Relaxed structures: LiTaIrAl

Films of LiTaIrAl with (110) faces were cut to different thicknesses. Each has the bulk's composition, and bare surfaces. The in-plane lattice was held at the bulk's, and all atoms relaxed.

The (110) surface of LiTaIrAl (F-43m), 6.5 Å film, relaxed in r2SCAN:
12
Lattice="6.1282 0 0 0 4.3333 0 0 0 17.318" pbc="T T F"
Li 2.737 2.167 5.329
Al 1.535 0 6.517
Ta 4.645 0 6.556
Ir 0.026 2.167 6.675
Li 0.098 0 8.659
Ir 3.229 0 8.659
Ta 1.698 2.167 8.659
Al 4.665 2.167 8.659
Ir 0.026 2.167 10.643
Al 1.535 0 10.801
Ta 4.645 0 10.762
Li 2.737 2.167 11.989

The (110) surface of LiTaIrAl (F-43m), 6.5 Å film, relaxed in PBEsol:
12
Lattice="6.1066 0 0 0 4.318 0 0 0 17.318" pbc="T T F"
Li 2.756 2.159 5.407
Al 1.516 0 6.523
Ta 4.631 0 6.563
Ir 0.025 2.159 6.685
Li 0.087 0 8.659
Ir 3.213 0 8.659
Ta 1.689 2.159 8.659
Al 4.635 2.159 8.659
Ir 0.025 2.159 10.633
Al 1.516 0 10.795
Ta 4.631 0 10.755
Li 2.756 2.159 11.911

The (110) surface of LiTaIrAl (F-43m), 10.8 Å film, relaxed in r2SCAN:
20
Lattice="6.1282 0 0 0 4.3333 0 0 0 21.636" pbc="T T F"
Li 2.654 2.167 5.233
Al 1.5 0 6.492
Ta 4.577 0 6.563
Ir 6.102 2.167 6.65
Ta 1.648 2.167 8.578
Li 0.077 0 8.683
Ir 3.171 0 8.679
Al 4.65 2.167 8.669
Al 1.592 0 10.818
Ta 4.682 0 10.818
Ir 0.09 2.167 10.818
Li 3.098 2.167 10.818
Li 0.077 0 12.953
Ir 3.171 0 12.957
Al 4.65 2.167 12.967
Ta 1.648 2.167 13.058
Ir 6.102 2.167 14.986
Al 1.5 0 15.143
Ta 4.577 0 15.073
Li 2.654 2.167 16.403

The (110) surface of LiTaIrAl (F-43m), 10.8 Å film, relaxed in PBEsol:
20
Lattice="6.1066 0 0 0 4.318 0 0 0 21.636" pbc="T T F"
Li 2.687 2.159 5.307
Al 1.479 0 6.508
Ta 4.565 0 6.579
Ir 6.073 2.159 6.665
Ta 1.64 2.159 8.585
Li 0.073 0 8.694
Ir 3.154 0 8.688
Al 4.627 2.159 8.681
Al 1.582 0 10.818
Ta 4.661 0 10.818
Ir 0.089 2.159 10.818
Li 3.081 2.159 10.818
Li 0.073 0 12.942
Ir 3.154 0 12.948
Al 4.627 2.159 12.955
Ta 1.64 2.159 13.051
Ir 6.073 2.159 14.97
Al 1.479 0 15.128
Ta 4.565 0 15.057
Li 2.687 2.159 16.329

The (110) surface of LiTaIrAl (F-43m), 15.1 Å film, relaxed in r2SCAN:
28
Lattice="6.1282 0 0 0 4.3333 0 0 0 25.9539" pbc="T T F"
Li 2.602 2.167 5.218
Al 1.479 0 6.488
Ta 4.559 0 6.553
Ir 6.085 2.167 6.647
Ta 1.628 2.167 8.569
Li 0.047 0 8.677
Ir 3.148 0 8.678
Al 4.625 2.167 8.657
Al 1.581 0 10.809
Ta 4.659 0 10.826
Ir 0.062 2.167 10.808
Li 3.101 2.167 10.802
Li 0.074 0 12.977
Ir 3.125 0 12.977
Ta 1.591 2.167 12.977
Al 4.658 2.167 12.977
Al 1.581 0 15.145
Ta 4.659 0 15.128
Ir 0.062 2.167 15.146
Li 3.101 2.167 15.152
Li 0.047 0 17.277
Ir 3.148 0 17.276
Al 4.625 2.167 17.297
Ta 1.628 2.167 17.385
Ir 6.085 2.167 19.307
Ta 4.559 0 19.401
Al 1.479 0 19.466
Li 2.602 2.167 20.736

The (110) surface of LiTaIrAl (F-43m), 15.1 Å film, relaxed in PBEsol:
28
Lattice="6.1066 0 0 0 4.318 0 0 0 25.9539" pbc="T T F"
Li 2.658 2.159 5.299
Al 1.464 0 6.505
Ta 4.545 0 6.579
Ir 6.055 2.159 6.665
Ta 1.62 2.159 8.583
Li 0.045 0 8.696
Ir 3.129 0 8.695
Al 4.602 2.159 8.675
Al 1.571 0 10.817
Ta 4.637 0 10.834
Ir 0.058 2.159 10.815
Li 3.084 2.159 10.81
Li 0.07 0 12.977
Ir 3.109 0 12.977
Ta 1.58 2.159 12.977
Al 4.637 2.159 12.977
Al 1.571 0 15.137
Ta 4.637 0 15.12
Ir 0.058 2.159 15.139
Li 3.084 2.159 15.144
Li 0.045 0 17.258
Ir 3.129 0 17.259
Al 4.602 2.159 17.279
Ta 1.62 2.159 17.371
Ir 6.055 2.159 19.289
Al 1.464 0 19.449
Ta 4.545 0 19.375
Li 2.658 2.159 20.655

The (110) surface of LiTaIrAl (F-43m), 19.4 Å film, relaxed in r2SCAN:
36
Lattice="6.1282 0 0 0 4.3333 0 0 0 30.2719" pbc="T T F"
Li 2.6 2.167 5.206
Al 1.467 0 6.476
Ta 4.544 0 6.545
Ir 6.072 2.167 6.638
Ta 1.615 2.167 8.559
Al 4.611 2.167 8.648
Li 0.034 0 8.669
Ir 3.135 0 8.669
Al 1.568 0 10.802
Ta 4.644 0 10.817
Ir 0.049 2.167 10.799
Li 3.087 2.167 10.789
Li 0.053 0 12.971
Ir 3.11 0 12.976
Ta 1.578 2.167 12.966
Al 4.643 2.167 12.965
Al 1.576 0 15.136
Ta 4.643 0 15.136
Ir 0.044 2.167 15.136
Li 3.108 2.167 15.136
Li 0.053 0 17.301
Ir 3.11 0 17.296
Ta 1.578 2.167 17.306
Al 4.643 2.167 17.307
Al 1.568 0 19.47
Ta 4.644 0 19.455
Ir 0.049 2.167 19.473
Li 3.087 2.167 19.482
Li 0.034 0 21.603
Ir 3.135 0 21.603
Al 4.611 2.167 21.624
Ta 1.615 2.167 21.713
Ir 6.072 2.167 23.634
Ta 4.544 0 23.727
Al 1.467 0 23.796
Li 2.6 2.167 25.066

The (110) surface of LiTaIrAl (F-43m), 19.4 Å film, relaxed in PBEsol:
36
Lattice="6.1066 0 0 0 4.318 0 0 0 30.2719" pbc="T T F"
Li 2.643 2.159 5.301
Al 1.452 0 6.503
Ta 4.535 0 6.58
Ir 6.046 2.159 6.667
Ta 1.608 2.159 8.583
Li 0.034 0 8.695
Ir 3.116 0 8.696
Al 4.59 2.159 8.675
Al 1.559 0 10.819
Ta 4.624 0 10.835
Ir 0.047 2.159 10.816
Li 3.072 2.159 10.807
Li 0.049 0 12.98
Ir 3.096 0 12.986
Ta 1.568 2.159 12.975
Al 4.623 2.159 12.972
Al 1.567 0 15.136
Ta 4.623 0 15.136
Ir 0.041 2.159 15.136
Li 3.095 2.159 15.136
Li 0.049 0 17.292
Ir 3.096 0 17.286
Ta 1.568 2.159 17.297
Al 4.623 2.159 17.3
Ta 4.624 0 19.437
Al 1.559 0 19.453
Ir 0.047 2.159 19.455
Li 3.072 2.159 19.465
Li 0.034 0 21.577
Ir 3.116 0 21.576
Al 4.59 2.159 21.597
Ta 1.608 2.159 21.689
Ir 6.046 2.159 23.605
Ta 4.535 0 23.692
Al 1.452 0 23.769
Li 2.643 2.159 24.971
